Relaxed structures: LiVSe2

In LiVSe2, one V atom in 7 was replaced by Mg, Fe or Sn. All runs used one cell of 28 atoms, in which the atoms and the lattice relaxed.

LiVSe2 (R3m), relaxed in r2SCAN:
{"group": "R3m", "cell": {"a": 3.419, "c": 20.097}, "sites": [["Li", "3a", 0, 0, 0], ["Se", "3a", 0, 0, 0.4258], ["Se", "3a", 0, 0, 0.5801], ["V", "3a", 0, 0, 0.8366]]}

Mg substituting for V in LiVSe2 (R3m), 1 in 7, spin-polarized, relaxed in r2SCAN:
{"group": "R3", "cell": {"a": 9.516, "c": 20.003}, "sites": [["Li", "3a", 0, 0, 0.2925], ["Li", "9b", 0.0417, 0.239, 0.9503], ["Li", "9b", 0.1553, 0.7211, 0.2825], ["Mg", "3a", 0, 0, 0.4521], ["Se", "3a", 0, 0, 0.7064], ["Se", "3a", 0, 0, 0.859], ["Se", "9b", 0.0502, 0.2507, 0.3702], ["Se", "9b", 0.0528, 0.2545, 0.5295], ["Se", "9b", 0.1401, 0.7081, 0.7046], ["Se", "9b", 0.141, 0.7082, 0.8613], ["V", "9b", 0.0412, 0.232, 0.1162], ["V", "9b", 0.1357, 0.7083, 0.4495]]}

Mg substituting for V in LiVSe2 (R3m), 1 in 7, spin-polarized, relaxed in PBEsol (doubtful):
{"group": "R3", "cell": {"a": 9.08, "c": 20.027}, "sites": [["Li", "3a", 0, 0, 0.4239], ["Li", "9b", 0.0504, 0.815, 0.0981], ["Li", "9b", 0.1371, 0.4267, 0.4274], ["Mg", "3a", 0, 0, 0.2612], ["Se", "3a", 0, 0, 0.0107], ["Se", "3a", 0, 0, 0.8536], ["Se", "9b", 0.0389, 0.804, 0.5221], ["Se", "9b", 0.0394, 0.8031, 0.6753], ["Se", "9b", 0.1283, 0.4083, 0.852], ["Se", "9b", 0.1337, 0.4153, 0.0098], ["V", "9b", 0.0427, 0.8159, 0.9323], ["V", "9b", 0.139, 0.4377, 0.2656]]}

Fe substituting for V in LiVSe2 (R3m), 1 in 7, spin-polarized, relaxed in r2SCAN (doubtful):
{"group": "R3", "cell": {"a": 9.387, "c": 19.996}, "sites": [["Fe", "3a", 0, 0, 0.5496], ["Li", "3a", 0, 0, 0.7131], ["Li", "9b", 0.0497, 0.8104, 0.3835], ["Li", "9b", 0.1361, 0.4243, 0.7148], ["Se", "3a", 0, 0, 0.1388], ["Se", "3a", 0, 0, 0.295], ["Se", "9b", 0.0455, 0.8061, 0.9618], ["Se", "9b", 0.0462, 0.8069, 0.8056], ["Se", "9b", 0.1411, 0.4247, 0.1385], ["Se", "9b", 0.1416, 0.4252, 0.2953], ["V", "9b", 0.0475, 0.8139, 0.217], ["V", "9b", 0.1426, 0.4311, 0.5504]]}

Fe substituting for V in LiVSe2 (R3m), 1 in 7, spin-polarized, relaxed in PBEsol (doubtful):
{"group": "R3", "cell": {"a": 8.948, "c": 20.057}, "sites": [["Fe", "3a", 0, 0, 0.2651], ["Li", "3a", 0, 0, 0.4254], ["Li", "9b", 0.0493, 0.8131, 0.0962], ["Li", "9b", 0.1383, 0.4272, 0.4282], ["Se", "3a", 0, 0, 0.0092], ["Se", "3a", 0, 0, 0.8538], ["Se", "9b", 0.0438, 0.8064, 0.6753], ["Se", "9b", 0.044, 0.8071, 0.5213], ["Se", "9b", 0.1386, 0.4225, 0.8541], ["Se", "9b", 0.1388, 0.423, 0.0089], ["V", "9b", 0.0457, 0.8118, 0.9318], ["V", "9b", 0.1414, 0.4327, 0.2654]]}

Sn substituting for V in LiVSe2 (R3m), 1 in 7, spin-polarized, relaxed in r2SCAN:
{"group": "R3", "cell": {"a": 9.648, "c": 20.002}, "sites": [["Li", "3a", 0, 0, 0.2846], ["Li", "9b", 0.0494, 0.233, 0.9513], ["Li", "9b", 0.146, 0.7116, 0.2828], ["Se", "3a", 0, 0, 0.7056], ["Se", "3a", 0, 0, 0.8595], ["Se", "9b", 0.0518, 0.2604, 0.3694], ["Se", "9b", 0.0537, 0.264, 0.5304], ["Se", "9b", 0.1381, 0.7061, 0.8622], ["Se", "9b", 0.1387, 0.7072, 0.7049], ["Sn", "3a", 0, 0, 0.4506], ["V", "9b", 0.0382, 0.2289, 0.1167], ["V", "9b", 0.1384, 0.7078, 0.4497]]}

Sn substituting for V in LiVSe2 (R3m), 1 in 7, spin-polarized, relaxed in PBEsol (doubtful):
{"group": "R3", "cell": {"a": 9.183, "c": 19.935}, "sites": [["Li", "3a", 0, 0, 0.4279], ["Li", "9b", 0.0442, 0.8093, 0.0979], ["Li", "9b", 0.1477, 0.4337, 0.4259], ["Se", "3a", 0, 0, 0.0125], ["Se", "3a", 0, 0, 0.8524], ["Se", "9b", 0.0359, 0.8003, 0.5218], ["Se", "9b", 0.0371, 0.8002, 0.6751], ["Se", "9b", 0.1181, 0.397, 0.8526], ["Se", "9b", 0.1241, 0.4046, 0.0096], ["Sn", "3a", 0, 0, 0.2613], ["V", "9b", 0.0401, 0.8176, 0.9325], ["V", "9b", 0.1408, 0.4438, 0.2656]]}
